Relaxed structures from a DFT study of Zn on B's site in BN (P63/mmc)

They can include metastable forms and reference structures, such as a clean host or a free molecule. Learned potentials proposed many of the starting structures, and made any amorphous part.

A periodic cell (B47N48Zn, charge -1), relaxed in r2SCAN+rVV10:
96
Lattice="3.7508 -6.4965 6.5286 -7.5016 0 6.5286 -5.001 -8.662 0" pbc="T T T"
N -3.554 -8.052 1.249
B -3.702 -9.405 1.525
B -2.457 -7.249 1.534
B -1.297 -0.738 1.548
N -2.499 -5.775 1.562
B -3.76 -5.004 1.557
N 0.001 -1.445 1.551
B -1.26 -5.057 1.67
N -1.249 -3.61 1.732
B -0.002 -2.877 1.661
B -2.502 -2.886 1.828
N -2.521 -1.461 1.843
N -3.746 -3.583 1.85
B -3.755 -12.269 4.821
N -2.504 -11.547 4.793
N 1.246 -5.052 4.799
N -5.002 -11.548 4.875
B -7.501 -10.105 4.928
B -5.002 -10.103 4.887
B -2.502 -10.103 4.856
N -8.752 -9.383 4.921
N -6.251 -9.383 4.915
N -3.75 -9.383 4.884
N -1.25 -9.385 4.895
B -8.749 -7.941 4.87
B -6.25 -7.94 4.894
B -3.752 -7.939 4.896
B -1.251 -7.941 4.911
N -7.5 -7.219 4.888
N -5 -7.218 4.903
N -2.499 -7.219 4.92
N 0.001 -7.218 4.906
B -7.499 -5.776 4.883
B -5 -5.776 4.908
B -2.502 -5.776 4.924
B -0.003 -5.775 4.877
N -6.25 -5.053 4.908
N -3.75 -5.054 4.939
N -1.251 -5.053 4.917
B -6.25 -3.611 4.911
B -3.75 -3.611 4.942
B -1.251 -3.609 4.914
N -5 -2.888 4.94
B -4.999 -1.446 4.902
N -2.499 -2.887 4.95
Zn -1.248 -13.716 7.002
N -2.701 -14.552 7.759
N -1.25 -12.041 7.767
B -3.795 -13.746 8.045
N -3.751 -12.271 8.05
B -2.495 -11.495 8.051
N -6.249 -12.273 8.204
B -7.492 -11.555 8.222
B -4.986 -11.558 8.165
N -7.486 -10.115 8.246
N -4.999 -10.107 8.213
B -6.241 -9.389 8.229
N -6.235 -7.944 8.233
N -3.758 -7.924 8.248
B -7.48 -7.222 8.249
B -5.001 -7.211 8.216
N -7.499 -5.778 8.21
N -5.008 -5.771 8.197
N -2.519 -5.778 8.244
B -3.757 -5.057 8.207
B -6.26 -5.048 8.199
N -6.247 -3.611 8.198
N -3.74 -3.623 8.222
B -4.987 -2.903 8.236
N -9.97 -10.144 8.277
N -2.526 -10.066 8.313
B -8.735 -9.393 8.27
B -3.761 -9.364 8.264
B -1.257 -9.377 8.347
N -8.703 -7.949 8.29
B -2.503 -7.218 8.276
B -0.009 -7.216 8.341
N -0.048 -5.773 8.302
B -1.272 -5.054 8.255
N -1.261 -7.935 8.35
B -7.484 -14.448 11.328
N -8.752 -13.715 11.338
N -6.248 -13.714 11.336
B -8.752 -12.251 11.314
N -7.498 -11.547 11.328
N -5.002 -7.222 11.341
B -5.02 -5.785 11.322
B -6.248 -12.27 11.354
N -4.999 -11.55 11.396
B -7.501 -10.105 11.4
B -5 -10.107 11.417
N -6.251 -9.384 11.424
N -3.75 -9.385 11.422
B -6.253 -7.942 11.408
B -3.751 -7.944 11.378
N -2.499 -7.223 11.355

A periodic cell (B47N48Zn, charge +1, atomic moments summing to 1.6 μB), relaxed in r2SCAN+rVV10:
96
Lattice="3.7508 -6.4965 6.5286 -7.5016 0 6.5286 -5.001 -8.662 0" pbc="T T T"
B -1.245 -5.052 1.549
N -3.751 -3.593 1.513
N -1.25 -3.611 1.535
B -2.497 -2.89 1.514
B 0.001 -2.895 1.545
N -2.515 -1.453 1.509
N -0.001 -1.45 1.539
B -3.737 -9.426 1.585
B -2.46 -7.211 1.591
N -2.497 -5.773 1.55
B -3.732 -5.029 1.576
B -1.261 -0.751 1.562
N -6.378 -8.009 1.781
N -3.617 -8.021 1.814
N -5.006 -5.628 1.803
Zn -5.01 -7.221 2.862
B -3.749 -12.274 4.895
N -2.5 -11.55 4.9
N -5 -11.549 4.913
B -7.509 -10.11 4.928
B -2.493 -10.112 4.927
N -8.752 -9.383 4.901
N -1.249 -9.384 4.898
B -8.761 -7.942 4.92
B -1.241 -7.943 4.916
N -5.001 -7.218 4.909
N 0.002 -7.218 4.877
B -7.509 -5.77 4.95
B 0.002 -5.775 4.884
N -1.25 -5.052 4.906
N 1.251 -5.053 4.877
B -6.255 -3.6 4.912
B -3.751 -3.601 4.925
B -1.249 -3.609 4.908
N -5.001 -2.887 4.895
N -2.5 -2.887 4.909
B -5.003 -1.442 4.879
B -5.001 -10.113 4.962
N -6.253 -9.387 4.978
N -3.749 -9.387 4.978
B -6.281 -7.957 5.006
B -3.721 -7.957 5.007
N -7.505 -7.217 4.971
N -2.496 -7.218 4.972
B -2.494 -5.771 4.956
B -5.001 -5.74 5.003
N -6.253 -5.049 4.969
N -3.748 -5.049 4.974
B -3.793 -13.704 8.121
N -6.257 -12.269 8.131
N -3.761 -12.264 8.107
B -7.504 -11.551 8.132
B -5.012 -11.543 8.118
B -2.53 -11.517 8.13
N -9.985 -10.126 8.078
N -7.497 -10.109 8.117
N -5.006 -10.102 8.132
N -2.513 -10.08 8.086
B -8.739 -9.392 8.098
B -6.252 -9.381 8.132
B -3.765 -9.37 8.12
B -1.255 -9.37 8.074
N -8.728 -7.946 8.082
N -6.248 -7.939 8.127
N -3.757 -7.932 8.131
N -1.26 -7.934 8.086
B -7.488 -7.213 8.111
B -2.509 -7.211 8.125
B -0.012 -7.219 8.071
N -7.5 -5.773 8.11
N -5.005 -5.774 8.143
N -2.511 -5.773 8.139
N -0.028 -5.776 8.084
B -6.252 -5.052 8.129
B -3.756 -5.053 8.148
B -1.269 -5.046 8.12
N -6.253 -3.612 8.108
N -3.75 -3.614 8.134
B -4.998 -2.905 8.109
B -5.003 -7.213 8.151
B -7.504 -14.437 11.395
N -8.751 -13.715 11.392
N -6.252 -13.714 11.419
B -8.751 -12.274 11.404
B -6.253 -12.271 11.41
N -7.501 -11.55 11.403
N -5.001 -11.549 11.423
B -7.499 -10.107 11.4
B -5.002 -10.104 11.4
N -6.251 -9.383 11.386
N -3.751 -9.383 11.402
B -6.249 -7.94 11.388
B -3.751 -7.938 11.388
N -5 -7.218 11.385
N -2.5 -7.218 11.395
B -4.999 -5.774 11.391

A periodic cell (B47N48Zn, atomic moments summing to 0.8 μB), relaxed in r2SCAN+rVV10:
96
Lattice="3.7508 -6.4965 6.5286 -7.5016 0 6.5286 -5.001 -8.662 0" pbc="T T T"
N -3.584 -8.005 1.371
B -3.709 -9.386 1.58
B -2.444 -7.242 1.6
N 0.005 -1.431 1.6
B -1.274 -0.724 1.604
N -2.479 -5.778 1.657
B -3.722 -5.043 1.669
B -1.239 -5.048 1.682
N -1.243 -3.603 1.697
B -2.496 -2.887 1.741
B 0.005 -2.87 1.66
N -3.747 -3.599 1.753
N -2.519 -1.457 1.754
B -3.757 -12.269 4.834
N -2.502 -11.547 4.817
N 1.246 -5.053 4.812
N -5.001 -11.55 4.887
B -7.499 -10.107 4.919
B -5.001 -10.104 4.894
B -2.503 -10.098 4.864
N -8.751 -9.385 4.903
N -6.25 -9.385 4.911
N -3.751 -9.383 4.892
N -1.25 -9.384 4.894
B -8.744 -7.943 4.867
B -6.248 -7.941 4.901
B -3.752 -7.939 4.904
B -1.253 -7.939 4.908
N -7.5 -7.219 4.891
N -5.001 -7.219 4.913
N -2.5 -7.219 4.919
N 0 -7.218 4.897
B -7.499 -5.777 4.889
B -5.001 -5.778 4.915
B -2.502 -5.776 4.923
B -0.007 -5.777 4.875
N -6.251 -5.053 4.906
N -3.751 -5.054 4.93
N -1.251 -5.054 4.915
B -6.25 -3.611 4.904
B -3.749 -3.611 4.931
B -1.251 -3.61 4.914
N -5 -2.889 4.917
N -2.499 -2.888 4.936
B -4.995 -1.449 4.882
Zn -1.252 -13.708 6.99
N -2.663 -14.499 7.921
N -1.256 -12.114 8.019
B -3.808 -13.736 8.13
N -6.261 -12.276 8.191
N -3.773 -12.276 8.171
B -7.5 -11.553 8.196
B -5.011 -11.551 8.189
B -2.536 -11.531 8.178
N -9.972 -10.128 8.249
N -7.488 -10.114 8.21
N -5.005 -10.107 8.191
N -2.519 -10.087 8.243
B -8.73 -9.39 8.238
B -6.247 -9.384 8.197
B -3.765 -9.376 8.207
N -6.234 -7.941 8.199
N -3.757 -7.937 8.194
B -7.474 -7.217 8.225
B -4.998 -7.213 8.183
B -2.51 -7.221 8.214
N -7.491 -5.772 8.199
N -5.005 -5.771 8.18
N -2.518 -5.779 8.204
B -3.758 -5.056 8.181
B -1.277 -5.056 8.218
B -6.252 -5.044 8.183
N -6.247 -3.604 8.187
N -3.746 -3.619 8.202
B -4.991 -2.894 8.213
B -1.256 -9.384 8.261
N -8.697 -7.948 8.262
N -1.266 -7.946 8.257
B -0.017 -7.227 8.263
N -0.053 -5.785 8.252
B -7.475 -14.452 11.33
N -6.247 -13.715 11.341
B -8.752 -12.242 11.324
N -7.5 -11.546 11.345
N -5.002 -7.221 11.341
N -2.498 -7.222 11.347
B -5.027 -5.789 11.327
N -8.752 -13.714 11.4
B -6.246 -12.27 11.36
N -5 -11.549 11.404
B -7.502 -10.099 11.397
B -5.001 -10.106 11.412
N -6.251 -9.383 11.415
N -3.751 -9.384 11.412
B -6.256 -7.942 11.397
B -3.75 -7.945 11.366

A periodic cell (B47N48Zn, charge -3), relaxed in r2SCAN+rVV10:
96
Lattice="3.7508 -6.4965 6.5286 -7.5016 0 6.5286 -5.001 -8.662 0" pbc="T T T"
N -3.634 -7.962 1.439
B -3.728 -9.352 1.508
N 0 -1.434 1.469
B -1.274 -0.693 1.494
N -1.25 -3.613 1.629
B -2.513 -2.9 1.618
B -0.004 -2.869 1.558
N -2.52 -1.465 1.594
B -2.475 -7.248 1.709
B -1.267 -5.061 1.713
N -3.756 -3.615 1.677
N -2.5 -5.782 1.873
B -3.783 -5.046 2.007
N -4.998 -5.54 2.682
B -5 -5.756 4.26
N -5.001 -7.235 4.675
B -6.233 -7.934 4.781
B -3.77 -7.939 4.782
N -7.502 -7.223 4.829
N -2.501 -7.223 4.836
B -7.491 -5.769 4.844
N -6.266 -5.052 4.785
N -3.733 -5.052 4.793
B -6.256 -3.632 4.827
N -4.998 -2.898 4.816
B -5.001 -1.458 4.816
B -3.735 -12.264 4.926
N -5.003 -11.553 4.902
B -7.498 -10.107 4.892
B -5 -10.108 4.882
N -8.753 -9.39 4.858
N -6.251 -9.387 4.882
N -3.754 -9.388 4.877
B -8.752 -7.938 4.858
B -1.259 -7.95 4.896
N 0 -7.222 4.882
B -2.509 -5.772 4.859
B 0.009 -5.775 4.903
N -1.243 -5.056 4.94
N 1.255 -5.057 4.878
B -3.744 -3.632 4.855
B -1.247 -3.613 4.923
N -2.497 -2.888 4.926
N -2.512 -11.548 5.007
B -2.507 -10.127 4.952
N -1.252 -9.387 4.964
B -1.253 -12.312 5.401
Zn -1.251 -13.22 7.348
N -2.615 -14.462 7.959
B -3.742 -9.404 8.132
N -6.235 -7.955 8.147
N -3.752 -7.954 8.079
N -1.263 -7.953 8.121
B -4.996 -7.227 8.097
B -2.506 -7.232 8.104
N -5.01 -5.784 8.102
N -2.521 -5.789 8.129
B -6.259 -5.054 8.116
B -3.762 -5.063 8.12
N -6.253 -3.611 8.108
N -3.746 -3.623 8.135
B -4.995 -2.896 8.14
B -3.775 -13.752 8.223
N -6.249 -12.287 8.209
B -7.494 -11.566 8.182
N -9.982 -10.126 8.159
N -7.486 -10.124 8.19
N -4.995 -10.124 8.188
N -2.503 -10.115 8.191
B -8.738 -9.397 8.206
B -6.239 -9.401 8.174
B -1.254 -9.397 8.174
B -7.481 -7.229 8.207
B -0.012 -7.232 8.157
N -7.502 -5.782 8.175
N -0.049 -5.794 8.246
B -1.273 -5.07 8.206
B -4.979 -11.573 8.265
N -8.703 -7.957 8.275
N -3.747 -12.29 8.395
B -2.46 -11.552 8.514
B -7.512 -14.441 11.328
N -8.75 -13.735 11.318
B -3.751 -7.947 11.327
N -5.004 -7.231 11.294
N -2.496 -7.232 11.284
B -4.986 -5.778 11.327
N -6.253 -13.719 11.406
N -5.002 -11.551 11.443
B -5.003 -10.113 11.421
N -6.252 -9.387 11.415
N -3.754 -9.386 11.39
B -6.252 -7.948 11.377
B -6.265 -12.264 11.469
N -7.491 -11.548 11.55
B -7.504 -10.13 11.493

A periodic cell (B47N48Zn, charge -2, atomic moments summing to 0.5 μB), relaxed in r2SCAN+rVV10:
96
Lattice="3.7508 -6.4965 6.5286 -7.5016 0 6.5286 -5.001 -8.662 0" pbc="T T T"
N -3.606 -7.974 1.396
B -3.719 -9.363 1.493
N 0.002 -1.432 1.46
B -1.276 -0.701 1.476
N -1.247 -3.611 1.632
B -2.506 -2.895 1.622
B 0 -2.869 1.559
N -2.519 -1.465 1.596
B -2.461 -7.248 1.699
B -1.26 -5.057 1.714
N -3.752 -3.609 1.685
N -2.499 -5.779 1.863
B -3.757 -5.022 2.023
N -5 -5.564 2.588
B -5 -5.77 4.228
N -5.002 -7.238 4.635
N -6.265 -5.052 4.721
N -3.734 -5.053 4.727
B -6.234 -7.937 4.764
B -3.77 -7.938 4.769
N -7.5 -7.223 4.811
N -2.502 -7.224 4.821
B -7.49 -5.771 4.82
B -2.509 -5.773 4.829
B -6.254 -3.631 4.807
B -3.746 -3.632 4.827
N -4.999 -2.896 4.802
B -4.998 -1.457 4.831
B -3.748 -12.269 4.933
N -5.002 -11.552 4.923
B -7.499 -10.109 4.894
B -5.002 -10.107 4.892
N -8.752 -9.388 4.866
N -6.252 -9.388 4.881
N -3.754 -9.387 4.888
B -8.746 -7.94 4.857
B -1.259 -7.943 4.895
N -0.001 -7.22 4.897
B 0.001 -5.775 4.908
N -1.247 -5.055 4.93
N 1.252 -5.055 4.89
B -1.25 -3.613 4.924
N -2.499 -2.89 4.921
N -2.51 -11.547 4.992
B -2.508 -10.112 4.952
N -1.252 -9.386 4.959
B -1.251 -12.285 5.181
Zn -1.246 -13.297 7.394
N -2.64 -14.471 7.912
B -3.751 -9.397 8.139
N -3.755 -7.952 8.086
N -1.265 -7.952 8.13
B -4.998 -7.225 8.107
B -2.509 -7.231 8.113
N -5.009 -5.782 8.115
N -2.521 -5.79 8.142
B -6.259 -5.055 8.127
B -3.762 -5.064 8.128
N -6.251 -3.612 8.116
B -4.994 -2.898 8.148
B -3.786 -13.75 8.211
N -6.25 -12.287 8.217
B -7.496 -11.567 8.189
N -9.98 -10.13 8.168
N -7.488 -10.125 8.202
N -4.998 -10.122 8.194
N -2.508 -10.107 8.202
B -8.736 -9.398 8.216
B -6.242 -9.4 8.183
B -1.255 -9.392 8.185
N -6.234 -7.955 8.161
B -7.476 -7.228 8.22
B -0.013 -7.233 8.165
N -7.502 -5.781 8.184
B -1.276 -5.07 8.217
N -3.747 -3.625 8.155
B -4.987 -11.569 8.265
N -8.698 -7.957 8.291
N -0.052 -5.795 8.258
N -3.748 -12.284 8.386
B -2.491 -11.524 8.543
N -5.003 -7.228 11.349
N -2.497 -7.229 11.331
B -7.499 -14.447 11.377
N -8.75 -13.736 11.391
N -6.25 -13.717 11.41
N -5 -11.55 11.448
B -5.001 -10.11 11.435
N -6.252 -9.385 11.443
N -3.752 -9.387 11.4
B -6.254 -7.944 11.409
B -3.75 -7.947 11.366
B -5 -5.783 11.381
B -6.251 -12.269 11.467
N -7.491 -11.547 11.531
B -7.503 -10.114 11.496

A periodic cell (B99N100Zn, charge -1), relaxed in r2SCAN+rVV10:
200
Lattice="12.5026 0 0 6.2513 10.8276 0 0 0 13.0573" pbc="T T T"
Zn 12.504 1.444 0.452
N 1.441 0.612 1.231
N 11.051 0.604 1.195
N 12.504 3.122 1.199
B 2.539 1.414 1.515
B 9.96 1.411 1.499
N 2.502 2.889 1.534
N 10.001 2.888 1.514
B 11.259 3.661 1.5
B 13.747 3.661 1.512
N 6.251 9.381 1.526
B 7.547 10.086 1.51
B 17.456 10.085 1.506
B 8.763 3.603 1.642
N 5.003 2.888 1.698
N 7.5 2.889 1.69
B 3.74 3.603 1.66
B 6.251 3.609 1.686
N 3.753 5.053 1.716
N 6.251 5.053 1.666
N 8.749 5.053 1.691
B 5.001 5.775 1.699
B 7.502 5.775 1.686
N 5.001 7.216 1.712
N 7.502 7.216 1.696
B 6.251 7.952 1.654
N 3.789 0.717 1.769
N 6.252 0.719 1.77
N 8.714 0.718 1.777
B 5.012 1.442 1.752
B 7.491 1.444 1.754
N 11.237 5.087 1.779
N 13.767 5.088 1.794
B 9.997 5.784 1.758
B 12.502 5.785 1.793
B 15.008 5.783 1.782
N 10.005 7.219 1.777
N 12.502 7.227 1.8
N 15.001 7.219 1.801
B 8.758 7.93 1.752
B 11.253 7.941 1.787
B 13.752 7.941 1.8
B 16.248 7.931 1.779
N 8.775 9.352 1.765
N 11.26 9.379 1.782
N 13.745 9.38 1.796
N 16.231 9.354 1.788
B 10.011 10.1 1.772
B 12.502 10.104 1.783
B 14.994 10.101 1.79
B 1.25 0.723 4.863
B 3.75 0.723 4.908
B 6.251 0.723 4.935
B 8.753 0.723 4.907
B 11.254 0.723 4.864
N 2.5 1.444 4.89
N 5.001 1.444 4.932
N 7.502 1.444 4.93
N 10.002 1.444 4.886
N 12.503 1.444 4.862
B 2.499 2.887 4.889
B 5.001 2.888 4.917
B 7.502 2.888 4.912
B 10.004 2.887 4.882
B 12.503 2.887 4.867
N 3.751 3.609 4.917
N 6.251 3.61 4.923
N 8.752 3.609 4.906
N 11.253 3.609 4.89
N 13.753 3.609 4.896
B 3.751 5.053 4.923
B 6.251 5.053 4.918
B 8.752 5.053 4.912
B 11.253 5.052 4.91
B 13.753 5.052 4.917
N 5.001 5.775 4.929
N 7.501 5.775 4.922
N 10.002 5.775 4.931
N 12.502 5.775 4.94
N 15.004 5.775 4.943
B 5.002 7.219 4.92
B 7.501 7.219 4.914
B 10.002 7.218 4.935
B 15.004 7.218 4.946
N 6.251 7.941 4.911
N 8.751 7.94 4.929
N 16.254 7.94 4.94
B 6.251 9.386 4.884
B 8.751 9.385 4.906
B 11.252 9.385 4.946
B 13.754 9.385 4.95
B 16.255 9.385 4.912
N 7.502 10.106 4.886
N 10.002 10.106 4.931
N 15.003 10.106 4.936
N 17.504 10.106 4.889
B 12.503 7.218 4.952
N 11.252 7.94 4.957
N 13.753 7.941 4.964
N 12.502 10.106 4.957
N 1.25 0.722 8.115
N 3.751 0.722 8.143
N 8.752 0.722 8.142
N 11.252 0.722 8.114
B 2.501 1.444 8.125
B 10.001 1.444 8.124
B 12.502 1.444 8.105
N 2.501 2.888 8.128
N 10.002 2.888 8.125
N 12.502 2.888 8.115
B 3.751 3.609 8.147
B 8.751 3.609 8.144
B 11.252 3.61 8.124
B 13.753 3.61 8.126
N 11.252 5.053 8.143
N 13.753 5.053 8.146
B 6.251 7.94 8.147
N 6.251 9.384 8.128
N 8.752 9.384 8.143
N 16.253 9.384 8.145
B 7.501 10.105 8.125
B 10.002 10.106 8.15
B 17.503 10.105 8.126
N 6.251 0.722 8.162
B 5.001 1.444 8.153
B 7.501 1.444 8.152
N 5.001 2.888 8.156
N 7.501 2.888 8.154
B 6.251 3.609 8.159
N 3.751 5.053 8.158
N 6.251 5.053 8.163
N 8.752 5.053 8.154
B 5.001 5.775 8.161
B 7.501 5.775 8.159
B 10.002 5.775 8.152
B 12.502 5.775 8.152
B 15.003 5.775 8.157
N 5.001 7.219 8.158
N 7.501 7.219 8.155
N 10.002 7.219 8.162
N 12.502 7.219 8.17
N 15.003 7.219 8.167
B 8.752 7.94 8.153
B 11.252 7.94 8.167
B 13.752 7.94 8.17
B 16.253 7.94 8.157
N 11.252 9.384 8.168
N 13.753 9.384 8.17
B 12.502 10.106 8.167
B 15.003 10.106 8.151
B 1.267 0.712 11.277
B 11.234 0.712 11.276
N 2.505 1.445 11.287
N 9.996 1.445 11.281
N 12.502 1.444 11.287
B 2.503 2.89 11.325
B 9.998 2.889 11.319
B 12.502 2.908 11.275
N 11.248 3.614 11.281
N 13.755 3.614 11.283
B 6.25 9.381 11.327
N 7.502 10.101 11.288
N 17.501 10.101 11.284
B 3.752 0.722 11.384
B 8.749 0.722 11.381
N 5 1.444 11.427
N 7.5 1.444 11.424
B 5 2.888 11.424
B 7.501 2.888 11.42
N 3.751 3.61 11.389
N 6.25 3.61 11.435
N 8.75 3.61 11.381
B 3.75 5.053 11.428
B 6.25 5.053 11.443
B 8.751 5.053 11.421
B 11.251 5.055 11.379
B 13.753 5.055 11.384
N 5 5.775 11.441
N 7.501 5.775 11.436
N 10.001 5.775 11.423
N 12.502 5.775 11.413
N 15.002 5.775 11.431
B 5 7.218 11.429
B 7.501 7.218 11.425
N 6.25 7.939 11.391
N 8.751 7.94 11.428
N 16.252 7.94 11.432
B 8.752 9.383 11.387
B 16.251 9.383 11.386
N 10.001 10.106 11.417
N 15.002 10.106 11.415
B 6.251 0.722 11.452
B 10.001 7.219 11.452
B 12.502 7.218 11.465
B 15.002 7.219 11.458
N 11.251 7.94 11.469
N 13.752 7.94 11.471
B 11.251 9.384 11.465
B 13.752 9.385 11.466
N 12.502 10.106 11.469

A periodic cell (B99N100Zn, charge +1, atomic moments summing to 1.6 μB), relaxed in r2SCAN+rVV10:
200
Lattice="12.5026 0 0 6.2513 10.8276 0 0 0 13.0573" pbc="T T T"
N 3.771 0.719 1.571
N 6.251 0.72 1.598
N 8.731 0.719 1.571
B 5.013 1.449 1.588
B 7.489 1.449 1.59
B 2.536 1.452 1.604
B 9.968 1.451 1.609
N 2.508 2.891 1.569
N 5.004 2.889 1.597
N 7.497 2.889 1.605
N 9.993 2.892 1.583
B 3.76 3.614 1.575
B 6.251 3.613 1.605
B 8.742 3.614 1.59
B 11.226 3.635 1.611
B 13.777 3.635 1.601
N 3.754 5.054 1.586
N 6.25 5.053 1.61
N 8.747 5.055 1.604
N 11.243 5.072 1.572
N 13.76 5.072 1.56
B 5.003 5.773 1.594
B 7.497 5.773 1.604
B 9.991 5.782 1.59
B 12.501 5.785 1.576
B 15.013 5.782 1.572
N 5.001 7.214 1.584
N 7.501 7.214 1.595
N 10.002 7.218 1.598
N 12.502 7.221 1.592
N 15.002 7.218 1.579
B 6.251 7.929 1.574
B 8.753 7.926 1.586
B 11.251 7.939 1.594
B 13.752 7.939 1.586
B 16.252 7.927 1.57
N 6.251 9.375 1.57
N 8.764 9.366 1.57
N 11.255 9.382 1.598
N 13.749 9.382 1.591
N 16.24 9.368 1.558
B 7.512 10.07 1.605
B 10.011 10.099 1.582
B 12.502 10.105 1.594
B 14.993 10.1 1.575
B 17.492 10.073 1.6
N 1.373 0.651 1.822
N 11.132 0.652 1.813
N 12.503 3.029 1.823
Zn 12.5 1.441 2.886
B 6.251 0.72 4.913
N 5.002 1.443 4.923
N 7.5 1.443 4.923
N 12.502 1.444 4.938
B 5.003 2.887 4.923
B 7.499 2.887 4.924
N 3.75 3.609 4.938
N 6.251 3.609 4.906
N 8.751 3.609 4.939
B 3.751 5.055 4.921
B 6.251 5.053 4.906
B 8.751 5.055 4.923
N 5 5.775 4.904
N 7.501 5.775 4.905
N 10.002 5.776 4.922
N 12.502 5.776 4.934
N 15.003 5.776 4.92
B 5 7.217 4.921
B 7.502 7.217 4.923
B 10.004 7.219 4.913
B 12.502 7.222 4.907
B 15.001 7.219 4.91
N 6.251 7.94 4.937
N 8.752 7.939 4.922
N 11.252 7.941 4.9
N 13.752 7.94 4.899
N 16.252 7.939 4.92
B 11.255 9.383 4.909
B 13.75 9.383 4.908
N 10.003 10.105 4.935
N 12.502 10.105 4.9
N 15.002 10.105 4.934
B 1.28 0.704 5.039
B 3.76 0.718 4.961
B 8.742 0.718 4.96
B 11.221 0.704 5.039
N 2.504 1.444 5.014
N 9.997 1.444 5.014
B 2.507 2.892 4.997
B 9.995 2.892 4.997
B 12.502 2.923 5.039
N 11.25 3.613 5.013
N 13.755 3.613 5.013
B 11.25 5.063 4.96
B 13.754 5.063 4.959
B 6.251 9.376 4.997
B 8.759 9.377 4.961
B 16.245 9.377 4.959
N 7.503 10.102 5.013
N 17.501 10.102 5.013
N 1.25 0.722 8.187
N 3.751 0.722 8.184
N 6.251 0.722 8.175
N 8.752 0.722 8.184
N 11.253 0.722 8.187
B 2.502 1.444 8.193
B 5.002 1.444 8.181
B 7.501 1.444 8.182
B 10 1.444 8.193
B 12.502 1.444 8.201
N 2.501 2.887 8.19
N 5.001 2.887 8.177
N 7.502 2.887 8.178
N 10.002 2.887 8.191
N 12.503 2.887 8.188
B 3.752 3.61 8.183
B 6.251 3.609 8.176
B 8.751 3.61 8.185
B 11.251 3.61 8.193
B 13.754 3.61 8.192
N 3.751 5.053 8.174
N 6.251 5.053 8.171
N 8.752 5.053 8.178
N 11.252 5.053 8.184
N 13.753 5.053 8.182
B 5.001 5.774 8.174
B 7.501 5.774 8.175
B 10.001 5.775 8.181
B 12.502 5.775 8.182
B 15.004 5.775 8.178
N 5.001 7.218 8.173
N 7.502 7.218 8.175
N 10.002 7.218 8.175
N 12.503 7.218 8.171
N 15.003 7.218 8.171
B 6.251 7.939 8.182
B 8.752 7.939 8.18
B 11.252 7.94 8.175
B 13.753 7.94 8.173
B 16.253 7.939 8.177
N 6.251 9.384 8.188
N 8.752 9.384 8.183
N 11.252 9.384 8.173
N 13.753 9.384 8.171
N 16.253 9.384 8.181
B 7.502 10.104 8.192
B 10.003 10.105 8.183
B 12.502 10.106 8.175
B 15.002 10.105 8.181
B 17.503 10.104 8.191
B 1.25 0.722 11.437
B 3.752 0.722 11.427
B 6.252 0.722 11.419
B 8.752 0.722 11.426
B 11.254 0.722 11.437
N 2.501 1.443 11.44
N 5.001 1.443 11.424
N 7.502 1.443 11.424
N 10.003 1.443 11.441
N 12.503 1.443 11.437
B 2.501 2.887 11.432
B 5.002 2.887 11.419
B 7.502 2.887 11.422
B 10.002 2.887 11.437
B 12.503 2.886 11.439
N 3.751 3.609 11.424
N 6.252 3.609 11.42
N 8.752 3.609 11.43
N 11.253 3.609 11.444
N 13.753 3.609 11.44
B 3.751 5.053 11.415
B 6.252 5.052 11.416
B 8.752 5.053 11.423
B 11.253 5.053 11.429
B 13.753 5.053 11.424
N 5.001 5.774 11.415
N 7.502 5.774 11.42
N 10.002 5.774 11.426
N 12.503 5.774 11.425
N 15.003 5.774 11.417
B 5.001 7.218 11.413
B 7.502 7.218 11.418
B 10.002 7.218 11.419
B 12.503 7.218 11.416
B 15.003 7.218 11.412
N 6.252 7.94 11.42
N 8.752 7.94 11.422
N 11.253 7.94 11.42
N 13.753 7.94 11.415
N 16.254 7.94 11.415
B 6.252 9.383 11.428
B 8.752 9.383 11.425
B 11.253 9.383 11.418
B 13.753 9.383 11.415
B 16.254 9.383 11.42
N 7.502 10.105 11.437
N 10.002 10.105 11.426
N 12.503 10.105 11.419
N 15.003 10.105 11.422
N 17.504 10.105 11.435
